Relaxed structures: Li3Ag2Cu

Biaxial strain was applied to Li3Ag2Cu in the (001) plane. Positive strain is tensile. Indices refer to the conventional cell of the ordered crystal (Amm2). The atoms and the rest of the lattice relaxed, so that the only stress is the imposed one.

Li3Ag2Cu (Amm2), relaxed in PBEsol (GPAW):
{"group": "Amm2", "cell": {"a": 4.44, "b": 2.792, "c": 14.46}, "sites": [["Ag", "2b", 0.5, 0, 0.2228], ["Ag", "2b", 0.5, 0, 0.8947], ["Cu", "2a", 0, 0, 0.9994], ["Li", "2a", 0, 0, 0.3422], ["Li", "2a", 0, 0, 0.6581], ["Li", "2b", 0.5, 0, 0.5532]]}

Li3Ag2Cu (Amm2), relaxed in r2SCAN+rVV10 (our DFT code):
{"group": "Amm2", "cell": {"a": 4.429, "b": 2.801, "c": 14.465}, "sites": [["Ag", "2b", 0.5, 0, 0.1048], ["Ag", "2b", 0.5, 0, 0.7776], ["Cu", "2a", 0, 0, 0.0003], ["Li", "2a", 0, 0, 0.3427], ["Li", "2a", 0, 0, 0.6574], ["Li", "2b", 0.5, 0, 0.4469]]}

Li3Ag2Cu (Amm2), -1% biaxial strain in the (001) plane, relaxed in r2SCAN (our DFT code):
{"group": "Amm2", "cell": {"a": 4.41, "b": 2.793, "c": 14.658}, "sites": [["Ag", "2b", 0.5, 0, 0.2232], ["Ag", "2b", 0.5, 0, 0.8955], ["Cu", "2a", 0, 0, 0.9993], ["Li", "2a", 0, 0, 0.3423], ["Li", "2a", 0, 0, 0.6567], ["Li", "2b", 0.5, 0, 0.5532]]}

Li3Ag2Cu (Amm2), -1% biaxial strain in the (001) plane, relaxed in PBEsol (GPAW):
{"group": "Amm2", "cell": {"a": 4.396, "b": 2.764, "c": 14.606}, "sites": [["Ag", "2b", 0.5, 0, 0.2237], ["Ag", "2b", 0.5, 0, 0.8953], ["Cu", "2a", 0, 0, 0.9991], ["Li", "2a", 0, 0, 0.3412], ["Li", "2a", 0, 0, 0.6574], ["Li", "2b", 0.5, 0, 0.5537]]}

Li3Ag2Cu (Amm2), -1% biaxial strain in the (001) plane, relaxed in r2SCAN+rVV10 (our DFT code):
{"group": "Amm2", "cell": {"a": 4.385, "b": 2.773, "c": 14.607}, "sites": [["Ag", "2b", 0.5, 0, 0.2233], ["Ag", "2b", 0.5, 0, 0.8958], ["Cu", "2a", 0, 0, 0.9994], ["Li", "2a", 0, 0, 0.3415], ["Li", "2a", 0, 0, 0.6567], ["Li", "2b", 0.5, 0, 0.5537]]}

Li3Ag2Cu (Amm2), -2% biaxial strain in the (001) plane, relaxed in r2SCAN (our DFT code):
{"group": "Amm2", "cell": {"a": 4.366, "b": 2.765, "c": 14.818}, "sites": [["Ag", "2b", 0.5, 0, 0.2241], ["Ag", "2b", 0.5, 0, 0.8961], ["Cu", "2a", 0, 0, 0.9992], ["Li", "2a", 0, 0, 0.3412], ["Li", "2a", 0, 0, 0.656], ["Li", "2b", 0.5, 0, 0.5536]]}

Li3Ag2Cu (Amm2), -2% biaxial strain in the (001) plane, relaxed in PBEsol (GPAW):
{"group": "Amm2", "cell": {"a": 4.351, "b": 2.736, "c": 14.748}, "sites": [["Ag", "2b", 0.5, 0, 0.2245], ["Ag", "2b", 0.5, 0, 0.8959], ["Cu", "2a", 0, 0, 0.9989], ["Li", "2a", 0, 0, 0.3402], ["Li", "2a", 0, 0, 0.6567], ["Li", "2b", 0.5, 0, 0.5541]]}

Li3Ag2Cu (Amm2), -2% biaxial strain in the (001) plane, relaxed in r2SCAN+rVV10 (our DFT code):
{"group": "Amm2", "cell": {"a": 4.341, "b": 2.745, "c": 14.765}, "sites": [["Ag", "2b", 0.5, 0, 0.1037], ["Ag", "2b", 0.5, 0, 0.7758], ["Cu", "2a", 0, 0, 0.0008], ["Li", "2a", 0, 0, 0.344], ["Li", "2a", 0, 0, 0.6595], ["Li", "2b", 0.5, 0, 0.4459]]}

Li3Ag2Cu (Amm2), -3% biaxial strain in the (001) plane, relaxed in r2SCAN (our DFT code):
{"group": "Amm2", "cell": {"a": 4.321, "b": 2.737, "c": 14.975}, "sites": [["Ag", "2b", 0.5, 0, 0.1033], ["Ag", "2b", 0.5, 0, 0.775], ["Cu", "2a", 0, 0, 0.0009], ["Li", "2a", 0, 0, 0.3447], ["Li", "2a", 0, 0, 0.6599], ["Li", "2b", 0.5, 0, 0.4459]]}

Li3Ag2Cu (Amm2), -3% biaxial strain in the (001) plane, relaxed in PBEsol (GPAW):
{"group": "Amm2", "cell": {"a": 4.307, "b": 2.708, "c": 14.913}, "sites": [["Ag", "2b", 0.5, 0, 0.2254], ["Ag", "2b", 0.5, 0, 0.8965], ["Cu", "2a", 0, 0, 0.9987], ["Li", "2a", 0, 0, 0.3392], ["Li", "2a", 0, 0, 0.6559], ["Li", "2b", 0.5, 0, 0.5546]]}

Li3Ag2Cu (Amm2), -3% biaxial strain in the (001) plane, relaxed in r2SCAN+rVV10 (our DFT code):
{"group": "Amm2", "cell": {"a": 4.297, "b": 2.717, "c": 14.939}, "sites": [["Ag", "2b", 0.5, 0, 0.2251], ["Ag", "2b", 0.5, 0, 0.8969], ["Cu", "2a", 0, 0, 0.9991], ["Li", "2a", 0, 0, 0.3394], ["Li", "2a", 0, 0, 0.6553], ["Li", "2b", 0.5, 0, 0.5545]]}

Li3Ag2Cu (Amm2), -3% biaxial strain in the (001) plane, other dimensions held, relaxed in r2SCAN (our DFT code):
{"group": "Amm2", "cell": {"a": 4.321, "b": 2.737, "c": 14.501}, "sites": [["Ag", "2b", 0.5, 0, 0.1042], ["Ag", "2b", 0.5, 0, 0.7779], ["Cu", "2a", 0, 0, 0.9991], ["Li", "2a", 0, 0, 0.3432], ["Li", "2a", 0, 0, 0.6592], ["Li", "2b", 0.5, 0, 0.446]]}

Li3Ag2Cu (Amm2), -3% biaxial strain in the (001) plane, other dimensions held, relaxed in PBEsol (GPAW):
{"group": "Amm2", "cell": {"a": 4.307, "b": 2.708, "c": 14.461}, "sites": [["Ag", "2b", 0.5, 0, 0.2227], ["Ag", "2b", 0.5, 0, 0.8957], ["Cu", "2a", 0, 0, 0.0004], ["Li", "2a", 0, 0, 0.3397], ["Li", "2a", 0, 0, 0.6573], ["Li", "2b", 0.5, 0, 0.5545]]}

Li3Ag2Cu (Amm2), -3% biaxial strain in the (001) plane, other dimensions held, relaxed in r2SCAN+rVV10 (our DFT code):
{"group": "Amm2", "cell": {"a": 4.297, "b": 2.717, "c": 14.466}, "sites": [["Ag", "2b", 0.5, 0, 0.2222], ["Ag", "2b", 0.5, 0, 0.896], ["Cu", "2a", 0, 0, 0.0009], ["Li", "2a", 0, 0, 0.3401], ["Li", "2a", 0, 0, 0.6567], ["Li", "2b", 0.5, 0, 0.5544]]}
